Crystal record: ZrGeO4 (P2/c)

ZrGeO4 was derived from HfTiO4 (P2/c; itself made from TiO2 by substitution) by replacing Hf by Zr, then replacing Ti by Ge.

How was it computed?
We optimised the atoms and lattice with plane-wave PBE in VASP, keeping the symmetry. For comparison we relaxed it with the machine-learned potential CHGNet 0.3.0.

Computing times, on virtual CPUs of a shared server
Method | k-points | One run
PBE (VASP) | 6×5×6 | 3.3 min on 2 CPUs
CHGNet 0.3.0 | n/a | under 1 s on 1 CPU
One run is the wall time to compute the 12-atom cell from scratch, at fixed geometry with those k-points, plus any analysis of its bands, orbitals and charges, which differs between methods.

Where are the atoms?
The crystal is monoclinic (P2/c). Its primitive cell in extended XYZ format, in Å:
12
Lattice="5.477 0 0.0214 0 5.5019 0 -2.7188 0 5.0487" pbc="T T T"
O 2.119 3.522 3.387
O 0.635 4.872 0.772
O -0.721 3.522 4.208
O 3.483 4.872 1.773
O -0.724 0.63 3.297
O 3.479 1.979 0.862
O 2.123 0.63 4.298
O 0.639 1.979 1.683
Ge -2.039 4.865 3.786
Ge -0.68 0.637 1.262
Zr 2.059 3.46 1.273
Zr 0.699 2.042 3.797

Zr has 6 O at 2.07 to 2.12 Å; Ge has 6 O at 1.89 to 2.04 Å.

What is known of its stability?
At 0 K, CHGNet 0.3.0 finds no imaginary vibration at the zone centre.

What does the calculation predict?
Band gap (eV): PBE gives 3.31
Formation energy (eV/atom): PBE gives −2.434
Volume per atom (Å³): PBE gives 12.70, CHGNet 0.3.0 gives 12.71
Bulk modulus (GPa): CHGNet 0.3.0 gives 159

In PBE the gap is indirect; the valence edge is mainly O p; the conduction edge is mainly Zr d, Ge s and O p. The force field rigid-ion Morse disagrees on the bulk modulus, giving 205 GPa.

What has been measured?
A sample of this composition has been made, with a cell that fits I41/amd (Hirano et al., 2002).